Relaxed structures: Rh3Cu2Ag2

The Ag and Cu atoms of Rh3Cu2Ag2 were arranged in different patterns on the sites that they share. All patterns used one cell of 14 atoms with 8 of these sites, and the atoms and the lattice relaxed.

Rh3Cu2Ag2 (I4/mmm), spin-polarized, relaxed in r2SCAN:
{"group": "I4/mmm", "cell": {"a": 2.716, "c": 26.847}, "sites": [["Ag", "4e", 0, 0, 0.4214], ["Cu", "4e", 0, 0, 0.1503], ["Rh", "2a", 0, 0, 0], ["Rh", "4e", 0, 0, 0.2833]]}

Rh3Cu2Ag2 (I4/mmm), spin-polarized, relaxed in PBEsol:
{"group": "I4/mmm", "cell": {"a": 2.699, "c": 26.573}, "sites": [["Ag", "4e", 0, 0, 0.4222], ["Cu", "4e", 0, 0, 0.1494], ["Rh", "2a", 0, 0, 0], ["Rh", "4e", 0, 0, 0.2835]]}

Rh3Cu2Ag2 (I4mm), spin-polarized, relaxed in r2SCAN:
{"group": "I4mm", "cell": {"a": 2.732, "c": 26.531}, "sites": [["Ag", "2a", 0, 0, 0.5764], ["Ag", "2a", 0, 0, 0.8613], ["Cu", "2a", 0, 0, 0.1481], ["Cu", "2a", 0, 0, 0.433], ["Rh", "2a", 0, 0, 0.2811], ["Rh", "2a", 0, 0, 0.7147], ["Rh", "2a", 0, 0, 0.9973]]}

Rh3Cu2Ag2 (I4mm), spin-polarized, relaxed in PBEsol:
{"group": "I4mm", "cell": {"a": 2.712, "c": 26.313}, "sites": [["Ag", "2a", 0, 0, 0.1386], ["Ag", "2a", 0, 0, 0.4241], ["Cu", "2a", 0, 0, 0.5671], ["Cu", "2a", 0, 0, 0.8524], ["Rh", "2a", 0, 0, 0.0024], ["Rh", "2a", 0, 0, 0.2852], ["Rh", "2a", 0, 0, 0.7184]]}

Rh3Cu2Ag2 (Amm2), spin-polarized, relaxed in PBEsol:
{"group": "Amm2", "cell": {"a": 3.806, "b": 3.806, "c": 26.806}, "sites": [["Ag", "2a", 0, 0, 0.143], ["Ag", "2a", 0, 0, 0.4204], ["Ag", "2b", 0.5, 0, 0.0669], ["Ag", "2b", 0.5, 0, 0.643], ["Cu", "2a", 0, 0, 0.5628], ["Cu", "2a", 0, 0, 0.855], ["Cu", "2b", 0.5, 0, 0.355], ["Cu", "2b", 0.5, 0, 0.9231], ["Rh", "2a", 0, 0, 0.2882], ["Rh", "2a", 0, 0, 0.7221], ["Rh", "2a", 0, 0, 0.9934], ["Rh", "2b", 0.5, 0, 0.2219], ["Rh", "2b", 0.5, 0, 0.4934], ["Rh", "2b", 0.5, 0, 0.7881]]}
